RhCo7 (C2/m)

The starting structure is that of Co (Fm-3m), with 1/8 of the Co replaced by Rh in one ordered arrangement.

How was it computed?
Structure relaxed by PBEsol in the program VASP. Relaxed separately: the machine-learned potential PET-OMat-S.

Computing times, on virtual CPUs of a shared server
Method | k-points | Work | Runs | Total CPU time
PBEsol (VASP) | 9×9×10 | 6 cells of 8 atoms, relaxed | 29 | 18 h
PET-OMat-S | n/a | 6 cells of 8 atoms, relaxed, some with phonons and elastic constants | 69 | 0.5 min
This crystal was computed as one of a series. A total includes any relaxation, mostly from another method's geometry, and further runs for band edges, spin states, other properties or references, whose cells and meshes can differ.

The density of states is a broadened average over interpolated bands, and can be 20% or more from the value at the Fermi level itself. The spins were started parallel, and another order may lie lower.

Where are the atoms?
The crystal is monoclinic (C2/m). Its primitive cell in JSON:
{"lattice_angstrom": [[-1.4505, -2.4922, -4.0671], [-1.4505, 2.4922, -4.0671], [4.3027, 0.0, 0.0001]], "species": ["Co", "Co", "Co", "Co", "Co", "Co", "Co", "Rh"], "fractional": [[0.2581, 0.7419, 0.5], [0.0, 0.5, 0.0], [0.5, 0.5, 0.0], [0.2535, 0.2535, 0.5089], [0.7419, 0.2581, 0.5], [0.5, 0.0, 0.0], [0.7465, 0.7465, 0.4911], [0.0, 0.0, 0.0]]}

What is known of its stability?
At 0 K, PET-OMat-S finds no imaginary vibration in a supercell of 64 atoms. In PBEsol it is unstable against its elements.

What does the calculation predict?
Property | PBEsol | PET-OMat-S
Formation energy (eV/atom) | 0.051 | 0.036
Spin moment per atom (μB) | 1.53 | n/a
Volume per atom (Å³) | 10.90 | 11.40
Bulk modulus (GPa) | n/a | 165
Density of states at E_F (states/eV per atom) | 1.23 | n/a

It has no band gap in PBEsol, and the states at the Fermi level are mainly Co d.